Relaxed structures: HfTiMnNi

In HfTiMnNi, every Ni atom was replaced by Co, Ru, Pt or Au. Each began in the structure of HfTiMnNi, and the atoms and the lattice relaxed within its symmetry.

HfTiMnNi (P4mm), relaxed in vdW-DF-cx (VASP):
{"group": "P4mm", "cell": {"a": 3.06, "c": 6.033}, "sites": [["Hf", "1a", 0, 0, 0.9935], ["Mn", "1b", 0.5, 0.5, 0.2551], ["Ni", "1b", 0.5, 0.5, 0.7251], ["Ti", "1a", 0, 0, 0.479]]}

HfTiMnNi (P4mm), relaxed in r2SCAN+rVV10 (our DFT code):
{"group": "P4mm", "cell": {"a": 3.076, "c": 6.026}, "sites": [["Hf", "1a", 0, 0, 0.9929], ["Mn", "1b", 0.5, 0.5, 0.2541], ["Ni", "1b", 0.5, 0.5, 0.7262], ["Ti", "1a", 0, 0, 0.4795]]}

HfTiMnNi (P4mm), relaxed in OFR2 (VASP):
{"group": "P4mm", "cell": {"a": 3.066, "c": 6.021}, "sites": [["Hf", "1a", 0, 0, 0.9933], ["Mn", "1b", 0.5, 0.5, 0.2539], ["Ni", "1b", 0.5, 0.5, 0.7261], ["Ti", "1a", 0, 0, 0.4794]]}

HfTiMnNi (P4mm), relaxed in HSE03 (our DFT code):
{"group": "P4mm", "cell": {"a": 3.099, "c": 6.023}, "sites": [["Hf", "1a", 0, 0, 0.9929], ["Mn", "1b", 0.5, 0.5, 0.2542], ["Ni", "1b", 0.5, 0.5, 0.7274], ["Ti", "1a", 0, 0, 0.4782]]}

HfTiMnNi (P4mm), relaxed in AM05 (SIESTA):
{"group": "P4mm", "cell": {"a": 3.057, "c": 6.033}, "sites": [["Hf", "1a", 0, 0, 0.9931], ["Mn", "1b", 0.5, 0.5, 0.2553], ["Ni", "1b", 0.5, 0.5, 0.7246], ["Ti", "1a", 0, 0, 0.4797]]}

HfTiMnCo (P4mm), relaxed in PBEsol (our DFT code):
{"group": "P4mm", "cell": {"a": 3.031, "c": 6.018}, "sites": [["Co", "1b", 0.5, 0.5, 0.7265], ["Hf", "1a", 0, 0, 0.9904], ["Mn", "1b", 0.5, 0.5, 0.2538], ["Ti", "1a", 0, 0, 0.4819]]}

HfTiMnCo (P4mm), relaxed in r2SCAN+rVV10 (our DFT code):
{"group": "P4mm", "cell": {"a": 3.044, "c": 6.049}, "sites": [["Co", "1b", 0.5, 0.5, 0.7276], ["Hf", "1a", 0, 0, 0.9911], ["Mn", "1b", 0.5, 0.5, 0.2531], ["Ti", "1a", 0, 0, 0.4808]]}

HfTiMnCo (P4mm), relaxed in OFR2 (VASP):
{"group": "P4mm", "cell": {"a": 3.037, "c": 6.026}, "sites": [["Co", "1b", 0.5, 0.5, 0.7279], ["Hf", "1a", 0, 0, 0.9908], ["Mn", "1b", 0.5, 0.5, 0.2527], ["Ti", "1a", 0, 0, 0.4813]]}

HfTiMnCo (P4mm), relaxed in HSE03 (our DFT code):
{"group": "P4mm", "cell": {"a": 3.053, "c": 6.085}, "sites": [["Co", "1b", 0.5, 0.5, 0.728], ["Hf", "1a", 0, 0, 0.9927], ["Mn", "1b", 0.5, 0.5, 0.2535], ["Ti", "1a", 0, 0, 0.4785]]}

HfTiMnCo (P4mm), relaxed in HSE06 (our DFT code):
{"group": "P4mm", "cell": {"a": 3.051, "c": 6.093}, "sites": [["Co", "1b", 0.5, 0.5, 0.7281], ["Hf", "1a", 0, 0, 0.9931], ["Mn", "1b", 0.5, 0.5, 0.2536], ["Ti", "1a", 0, 0, 0.4779]]}

HfTiMnRu (P4mm), spin-polarized, relaxed in PBEsol (our DFT code):
{"group": "P4mm", "cell": {"a": 3.08, "c": 6.188}, "sites": [["Hf", "1a", 0, 0, 0.9955], ["Mn", "1b", 0.5, 0.5, 0.2507], ["Ru", "1b", 0.5, 0.5, 0.7253], ["Ti", "1a", 0, 0, 0.4811]]}

HfTiMnRu (P4mm), spin-polarized, relaxed in r2SCAN+rVV10 (our DFT code):
{"group": "P4mm", "cell": {"a": 3.104, "c": 6.237}, "sites": [["Hf", "1a", 0, 0, 0.9925], ["Mn", "1b", 0.5, 0.5, 0.2501], ["Ru", "1b", 0.5, 0.5, 0.7259], ["Ti", "1a", 0, 0, 0.4842]]}

HfTiMnPt (P4mm), relaxed in PBEsol (our DFT code):
{"group": "P4mm", "cell": {"a": 3.149, "c": 6.146}, "sites": [["Hf", "1a", 0, 0, 0.0017], ["Mn", "1b", 0.5, 0.5, 0.2529], ["Pt", "1b", 0.5, 0.5, 0.7255], ["Ti", "1a", 0, 0, 0.4726]]}

HfTiMnPt (P4mm), relaxed in r2SCAN+rVV10 (our DFT code):
{"group": "P4mm", "cell": {"a": 3.17, "c": 6.142}, "sites": [["Hf", "1a", 0, 0, 0.0008], ["Mn", "1b", 0.5, 0.5, 0.2517], ["Pt", "1b", 0.5, 0.5, 0.7271], ["Ti", "1a", 0, 0, 0.4731]]}

HfTiMnPt (P4mm), relaxed in OFR2 (VASP):
{"group": "P4mm", "cell": {"a": 3.161, "c": 6.128}, "sites": [["Hf", "1a", 0, 0, 0.0007], ["Mn", "1b", 0.5, 0.5, 0.2514], ["Pt", "1b", 0.5, 0.5, 0.7275], ["Ti", "1a", 0, 0, 0.4731]]}

HfTiMnPt (P4mm), relaxed in HSE03 (our DFT code):
{"group": "P4mm", "cell": {"a": 3.186, "c": 6.16}, "sites": [["Hf", "1a", 0, 0, 0.0011], ["Mn", "1b", 0.5, 0.5, 0.2522], ["Pt", "1b", 0.5, 0.5, 0.7268], ["Ti", "1a", 0, 0, 0.4726]]}

HfTiMnPt (P4mm), relaxed in HSE06 (our DFT code):
{"group": "P4mm", "cell": {"a": 3.186, "c": 6.156}, "sites": [["Hf", "1a", 0, 0, 0.0008], ["Mn", "1b", 0.5, 0.5, 0.2523], ["Pt", "1b", 0.5, 0.5, 0.727], ["Ti", "1a", 0, 0, 0.4727]]}

HfTiMnAu (P4mm), relaxed in PBEsol (our DFT code):
{"group": "P4mm", "cell": {"a": 3.047, "c": 6.803}, "sites": [["Au", "1b", 0.5, 0.5, 0.7171], ["Hf", "1a", 0, 0, 0.0212], ["Mn", "1b", 0.5, 0.5, 0.2597], ["Ti", "1a", 0, 0, 0.4547]]}

HfTiMnAu (P4mm), relaxed in vdW-DF-cx (VASP):
{"group": "P4mm", "cell": {"a": 3.055, "c": 6.786}, "sites": [["Au", "1b", 0.5, 0.5, 0.7184], ["Hf", "1a", 0, 0, 0.0207], ["Mn", "1b", 0.5, 0.5, 0.2588], ["Ti", "1a", 0, 0, 0.4548]]}

HfTiMnAu (P4mm), relaxed in r2SCAN+rVV10 (our DFT code):
{"group": "P4mm", "cell": {"a": 3.082, "c": 6.734}, "sites": [["Au", "1b", 0.5, 0.5, 0.7176], ["Hf", "1a", 0, 0, 0.02], ["Mn", "1b", 0.5, 0.5, 0.2578], ["Ti", "1a", 0, 0, 0.4573]]}

HfTiMnAu (P4mm), relaxed in OFR2 (VASP):
{"group": "P4mm", "cell": {"a": 3.067, "c": 6.745}, "sites": [["Au", "1b", 0.5, 0.5, 0.7184], ["Hf", "1a", 0, 0, 0.0204], ["Mn", "1b", 0.5, 0.5, 0.2575], ["Ti", "1a", 0, 0, 0.4564]]}

HfTiMnAu (P4mm), relaxed in HSE03 (our DFT code):
{"group": "P4mm", "cell": {"a": 3.14, "c": 6.604}, "sites": [["Au", "1b", 0.5, 0.5, 0.7168], ["Hf", "1a", 0, 0, 0.0197], ["Mn", "1b", 0.5, 0.5, 0.2566], ["Ti", "1a", 0, 0, 0.4596]]}

HfTiMnAu (P4mm), relaxed in HSE06 (our DFT code):
{"group": "P4mm", "cell": {"a": 3.144, "c": 6.579}, "sites": [["Au", "1b", 0.5, 0.5, 0.7169], ["Hf", "1a", 0, 0, 0.0192], ["Mn", "1b", 0.5, 0.5, 0.2564], ["Ti", "1a", 0, 0, 0.4602]]}

HfTiMnAu (P4mm), relaxed in AM05 (SIESTA):
{"group": "P4mm", "cell": {"a": 3.056, "c": 6.772}, "sites": [["Au", "1b", 0.5, 0.5, 0.7181], ["Hf", "1a", 0, 0, 0.0201], ["Mn", "1b", 0.5, 0.5, 0.2589], ["Ti", "1a", 0, 0, 0.4557]]}

HfTiMnAu (P4mm), held on the lattice of HfTiMnNi, relaxed in r2SCAN (our DFT code):
{"group": "P4mm", "cell": {"a": 3.085, "c": 6.049}, "sites": [["Au", "1b", 0.5, 0.5, 0.7225], ["Hf", "1a", 0, 0, 0.0118], ["Mn", "1b", 0.5, 0.5, 0.2536], ["Ti", "1a", 0, 0, 0.4648]]}

HfTiMnAu (P4mm), held on the lattice of HfTiMnNi, relaxed in PBEsol (our DFT code):
{"group": "P4mm", "cell": {"a": 3.056, "c": 6.031}, "sites": [["Au", "1b", 0.5, 0.5, 0.7214], ["Hf", "1a", 0, 0, 0.0123], ["Mn", "1b", 0.5, 0.5, 0.255], ["Ti", "1a", 0, 0, 0.464]]}

HfTiMnAu (P4mm), held on the lattice of HfTiMnNi, relaxed in r2SCAN+rVV10 (our DFT code):
{"group": "P4mm", "cell": {"a": 3.076, "c": 6.026}, "sites": [["Au", "1b", 0.5, 0.5, 0.7227], ["Hf", "1a", 0, 0, 0.0116], ["Mn", "1b", 0.5, 0.5, 0.2535], ["Ti", "1a", 0, 0, 0.4649]]}

HfTiMnAu (P4mm), held on the lattice of HfTiMnNi, relaxed in OFR2 (VASP):
{"group": "P4mm", "cell": {"a": 3.066, "c": 6.021}, "sites": [["Au", "1b", 0.5, 0.5, 0.7229], ["Hf", "1a", 0, 0, 0.0116], ["Mn", "1b", 0.5, 0.5, 0.2535], ["Ti", "1a", 0, 0, 0.4648]]}

HfTiMnAu (P4mm), held on the lattice of HfTiMnNi, relaxed in HSE03 (our DFT code):
{"group": "P4mm", "cell": {"a": 3.099, "c": 6.022}, "sites": [["Au", "1b", 0.5, 0.5, 0.7227], ["Hf", "1a", 0, 0, 0.0127], ["Mn", "1b", 0.5, 0.5, 0.2534], ["Ti", "1a", 0, 0, 0.4639]]}

HfTiMnAu (P4mm), held on the lattice of HfTiMnNi, relaxed in HSE06 (our DFT code):
{"group": "P4mm", "cell": {"a": 3.1, "c": 6.016}, "sites": [["Au", "1b", 0.5, 0.5, 0.7228], ["Hf", "1a", 0, 0, 0.0126], ["Mn", "1b", 0.5, 0.5, 0.2533], ["Ti", "1a", 0, 0, 0.464]]}
